Computed properties of TiTa5W6 (Immm)

The starting structure is a calculated one from the Alexandria database (agm006067500).

Method
Structure relaxed by r2SCAN in our DFT code. Also run on that structure: the hybrid HSE06 (our DFT code). Relaxed separately: PBEsol (our DFT code) and the machine-learned potential MACE-MPA-0.

Computing times, on virtual CPUs of a shared AMD EPYC server
Method | k-points | One run
r2SCAN (our DFT code) | 7×7×7 | 1.9 min on 1 CPU
r2SCAN (VASP) | 7×7×7 | not given
PBEsol (our DFT code) | 7×7×7 | 1.7 min on 1 CPU
TM (VASP) | 7×7×7 | not given
r2SCAN+SOC (our DFT code) | 7×7×7 | 97 s on 4 CPUs
HSE06 (our DFT code) | 7×7×7 | 2 min on 16 CPUs
HISS (our DFT code) | 7×7×7 | 1.7 min on 16 CPUs
MACE-MPA-0 | n/a | under 1 s on 1 CPU
One run is the wall time to compute the 12-atom cell from scratch, at fixed geometry with those k-points, plus any analysis of its bands, orbitals and charges, which differs between methods.

HSE06 tends to make a metal's bands too wide and its moments too large, so a GGA is often nearer to measurement. The density of states is a broadened average over interpolated bands, and can be 20% or more from the value at the Fermi level itself.

Structure
data_TiTa5W6
_symmetry_space_group_name_H-M 'Immm'
_symmetry_Int_Tables_number 71
_cell_length_a 4.553
_cell_length_b 6.432
_cell_length_c 13.652
_cell_angle_alpha 90
_cell_angle_beta 90
_cell_angle_gamma 90
loop_
_atom_site_label
_atom_site_fract_x
_atom_site_fract_y
_atom_site_fract_z
Ti1 0 0 0
Ta1 0 0.5 0
Ta2 0 0 0.3332
Ta3 0.5 0 0.165
W1 0.5 0.2497 0
W2 0 0.2499 0.1664

Properties
Property | r2SCAN | HSE06 | PBEsol | MACE-MPA-0
Formation energy (eV/atom) | −0.061 | n/a | −0.072 | −0.077
Volume per atom (Å³) | 16.66 | n/a | 16.37 | 16.96
Bulk modulus (GPa) | n/a | n/a | 251 | 261
Density of states within 0.4 eV of E_F (states/eV per atom) | 0.87 | 0.76 | 0.87 | n/a
Shear modulus (GPa) | n/a | n/a | 75 | 84
Debye temperature from elasticity (K) | n/a | n/a | 275 | 291
Highest phonon at Γ (cm⁻¹) | n/a | n/a | 268 | 239

It has no band gap in r2SCAN, and the states at the Fermi level are mainly W d and Ta d. It has none in HSE06 or HISS either.

Stability
At 0 K, PBEsol finds no imaginary vibration at the zone centre.